Cs2CuNiF6 (P4/mmm)

The starting structure is that of K2MgCuF6 (P4/mmm), with Mg replaced by Ni, and K replaced by Cs.

VASP relaxed the atoms and the lattice in PBE+U, with PBE PAW potentials (F, Ni_pv, Cu, Cs_sv), a 520 eV cutoff, Gaussian smearing of 0.05 eV, U = 6.2 eV on Ni d and 5×5×2 k-points along the computed cell's own vectors. r2SCAN was run once at that geometry, with no U, from the same starting spins. The spins are collinear and spin–orbit coupling is left out, so no moment has an orbital part. An atom's moment is the part within a sphere round it, so the atoms' moments needn't add up to the cell's. In a test, such moments on V to Ni lay typically 0.2 to 0.4 μB from measured ordered moments. In a test, a search of spin orders like the one below ended with antiparallel spins for three in four known antiferromagnets, and with parallel ones for seven in eight ferromagnets.

Computing times, on virtual CPUs of a shared Intel Xeon server
Method | k-points | Work | Runs | Total CPU time
PBE+U (VASP) | 5×5×2 | 1 cell of 20 atoms, relaxed | 21 | 16 h
r2SCAN (VASP) | 5×5×2 | 1 cell of 20 atoms, fixed geometry | 1 | 2.2 h
A total includes any relaxation, mostly from another method's geometry, and further runs for band edges, spin states, other properties or references, whose cells and meshes can differ.

A machine-learned potential finds that the relaxed structure, once disturbed, distorts and gains about 19 meV per atom or more. In a metal, r2SCAN tends to overstate moments. The PBE+U formation energy is against the pure elements, each relaxed by the same method but with no U on Ni. It includes the fitted corrections of Wang et al. (2021) that the Materials Project uses: −0.462 eV for each F and −2.541 eV for each Ni. In a test on known compounds, such values lay typically 0.05 eV per atom from measured enthalpies, and over 0.18 in one case of ten. It doesn't show whether the crystal is stable against other compounds.

The crystal is tetragonal (P4/mmm). Its 20-atom cell in JSON:
{"lattice_angstrom": [[4.2436, 0.0, 0.0], [0.0, 4.2436, 0.0], [0.0, 0.0, 17.0698]], "species": ["F", "F", "F", "F", "F", "F", "F", "F", "F", "F", "F", "F", "Ni", "Ni", "Cu", "Cu", "Cs", "Cs", "Cs", "Cs"], "fractional": [[0.0, 0.0, 0.126], [0.0, 0.0, 0.374], [0.0, 0.5, 0.0], [0.0, 0.5, 0.25], [0.5, 0.0, 0.0], [0.5, 0.0, 0.25], [0.0, 0.0, 0.626], [0.0, 0.0, 0.874], [0.0, 0.5, 0.5], [0.0, 0.5, 0.75], [0.5, 0.0, 0.5], [0.5, 0.0, 0.75], [0.0, 0.0, 0.25], [0.0, 0.0, 0.75], [0.0, 0.0, 0.0], [0.0, 0.0, 0.5], [0.5, 0.5, 0.1248], [0.5, 0.5, 0.3752], [0.5, 0.5, 0.6248], [0.5, 0.5, 0.8752]]}

Spin moments in μB, in the same order of atoms:
PBE+U: 0.06 −0.03 0.04 0.03 0.04 0.03 −0.06 0.03 −0.04 −0.03 −0.04 −0.03 1.86 −1.86 0.49 −0.49 0.00 0.00 0.00 0.00
r2SCAN: 0.06 −0.02 0.08 0.06 0.08 0.06 −0.06 0.02 −0.08 −0.06 −0.08 −0.06 1.78 −1.78 0.74 −0.74 0.00 0.00 0.00 0.00

Property | Method and value
Net spin moment of the 20-atom cell | PBE+U gives 0.00 μB, r2SCAN gives 0.00 μB
Formation energy | PBE+U gives −2.411 eV/atom
Volume | PBE+U gives 15.37 Å³ per atom

In PBE+U the state given has antiparallel spins that cancel, and no gap or one of under 0.1 eV. Its spins started with sizes of 3 μB on Ni and 1 μB on Cu. The cell was doubled to hold this order. The crystal was first relaxed from a start with parallel spins, and two other patterns of signs were then tried at that geometry. The lower lay 14 meV per atom of Cu or Ni below the first state, so it was relaxed in its turn and is the one given. The first had parallel spins, with a net moment of 6.00 μB for this cell. An order that wasn't tried may lie lower. The relaxation kept the symmetry of the atoms and their starting spins. Any distortions of under 0.02 Å were then averaged out.